Relaxed structures: MgSc2CSn

In MgSc2CSn, every Mg atom was replaced by Zn, Ag or Cd. Each began in the structure of MgSc2CSn, and the atoms and the lattice relaxed within its symmetry.

MgSc2CSn (P4/mmm), relaxed in PBEsol (VASP):
{"group": "P4/mmm", "cell": {"a": 4.511, "c": 4.35}, "sites": [["C", "1b", 0, 0, 0.5], ["Mg", "1a", 0, 0, 0], ["Sc", "2e", 0, 0.5, 0.5], ["Sn", "1c", 0.5, 0.5, 0]]}

MgSc2CSn (P4/mmm), relaxed in WC (GPAW):
{"group": "P4/mmm", "cell": {"a": 4.509, "c": 4.35}, "sites": [["C", "1b", 0, 0, 0.5], ["Mg", "1a", 0, 0, 0], ["Sc", "2e", 0, 0.5, 0.5], ["Sn", "1c", 0.5, 0.5, 0]]}

MgSc2CSn (P4/mmm), relaxed in BEEF-vdW (VASP):
{"group": "P4/mmm", "cell": {"a": 4.562, "c": 4.398}, "sites": [["C", "1b", 0, 0, 0.5], ["Mg", "1a", 0, 0, 0], ["Sc", "2e", 0, 0.5, 0.5], ["Sn", "1c", 0.5, 0.5, 0]]}

MgSc2CSn (P4/mmm), relaxed in BLYP (SIESTA):
{"group": "P4/mmm", "cell": {"a": 4.612, "c": 4.453}, "sites": [["C", "1b", 0, 0, 0.5], ["Mg", "1a", 0, 0, 0], ["Sc", "2e", 0, 0.5, 0.5], ["Sn", "1c", 0.5, 0.5, 0]]}

ZnSc2CSn (P4/mmm), relaxed in WC (GPAW):
{"group": "P4/mmm", "cell": {"a": 4.55, "c": 4.039}, "sites": [["C", "1b", 0, 0, 0.5], ["Sc", "2e", 0, 0.5, 0.5], ["Sn", "1c", 0.5, 0.5, 0], ["Zn", "1a", 0, 0, 0]]}

ZnSc2CSn (P4/mmm), relaxed in BEEF-vdW (VASP):
{"group": "P4/mmm", "cell": {"a": 4.604, "c": 4.134}, "sites": [["C", "1b", 0, 0, 0.5], ["Sc", "2e", 0, 0.5, 0.5], ["Sn", "1c", 0.5, 0.5, 0], ["Zn", "1a", 0, 0, 0]]}

ZnSc2CSn (P4/mmm), relaxed in r2SCAN (VASP):
{"group": "P4/mmm", "cell": {"a": 4.604, "c": 4.072}, "sites": [["C", "1b", 0, 0, 0.5], ["Sc", "2e", 0, 0.5, 0.5], ["Sn", "1c", 0.5, 0.5, 0], ["Zn", "1a", 0, 0, 0]]}

AgSc2CSn (P4/mmm), relaxed in WC (GPAW):
{"group": "P4/mmm", "cell": {"a": 4.464, "c": 4.38}, "sites": [["Ag", "1a", 0, 0, 0], ["C", "1b", 0, 0, 0.5], ["Sc", "2e", 0, 0.5, 0.5], ["Sn", "1c", 0.5, 0.5, 0]]}

AgSc2CSn (P4/mmm), relaxed in BEEF-vdW (VASP):
{"group": "P4/mmm", "cell": {"a": 4.517, "c": 4.516}, "sites": [["Ag", "1a", 0, 0, 0], ["C", "1b", 0, 0, 0.5], ["Sc", "2e", 0, 0.5, 0.5], ["Sn", "1c", 0.5, 0.5, 0]]}

CdSc2CSn (P4/mmm), relaxed in WC (GPAW):
{"group": "P4/mmm", "cell": {"a": 4.521, "c": 4.436}, "sites": [["C", "1b", 0, 0, 0.5], ["Cd", "1a", 0, 0, 0], ["Sc", "2e", 0, 0.5, 0.5], ["Sn", "1c", 0.5, 0.5, 0]]}

CdSc2CSn (P4/mmm), relaxed in BEEF-vdW (VASP):
{"group": "P4/mmm", "cell": {"a": 4.576, "c": 4.575}, "sites": [["C", "1b", 0, 0, 0.5], ["Cd", "1a", 0, 0, 0], ["Sc", "2e", 0, 0.5, 0.5], ["Sn", "1c", 0.5, 0.5, 0]]}

CdSc2CSn (P4/mmm), relaxed in r2SCAN (VASP):
{"group": "P4/mmm", "cell": {"a": 4.572, "c": 4.502}, "sites": [["C", "1b", 0, 0, 0.5], ["Cd", "1a", 0, 0, 0], ["Sc", "2e", 0, 0.5, 0.5], ["Sn", "1c", 0.5, 0.5, 0]]}

CdSc2CSn (P4/mmm), relaxed in BLYP (SIESTA):
{"group": "P4/mmm", "cell": {"a": 4.627, "c": 4.634}, "sites": [["C", "1b", 0, 0, 0.5], ["Cd", "1a", 0, 0, 0], ["Sc", "2e", 0, 0.5, 0.5], ["Sn", "1c", 0.5, 0.5, 0]]}

AgSc2CSn (P4/mmm), held on the lattice of MgSc2CSn, relaxed in PBEsol (VASP):
{"group": "P4/mmm", "cell": {"a": 4.511, "c": 4.35}, "sites": [["Ag", "1a", 0, 0, 0], ["C", "1b", 0, 0, 0.5], ["Sc", "2e", 0, 0.5, 0.5], ["Sn", "1c", 0.5, 0.5, 0]]}

AgSc2CSn (P4/mmm), held on the lattice of MgSc2CSn, relaxed in WC (GPAW):
{"group": "P4/mmm", "cell": {"a": 4.509, "c": 4.35}, "sites": [["Ag", "1a", 0, 0, 0], ["C", "1b", 0, 0, 0.5], ["Sc", "2e", 0, 0.5, 0.5], ["Sn", "1c", 0.5, 0.5, 0]]}

AgSc2CSn (P4/mmm), held on the lattice of MgSc2CSn, relaxed in BEEF-vdW (VASP):
{"group": "P4/mmm", "cell": {"a": 4.562, "c": 4.398}, "sites": [["Ag", "1a", 0, 0, 0], ["C", "1b", 0, 0, 0.5], ["Sc", "2e", 0, 0.5, 0.5], ["Sn", "1c", 0.5, 0.5, 0]]}

AgSc2CSn (P4/mmm), held on the lattice of MgSc2CSn, relaxed in r2SCAN (VASP):
{"group": "P4/mmm", "cell": {"a": 4.554, "c": 4.37}, "sites": [["Ag", "1a", 0, 0, 0], ["C", "1b", 0, 0, 0.5], ["Sc", "2e", 0, 0.5, 0.5], ["Sn", "1c", 0.5, 0.5, 0]]}
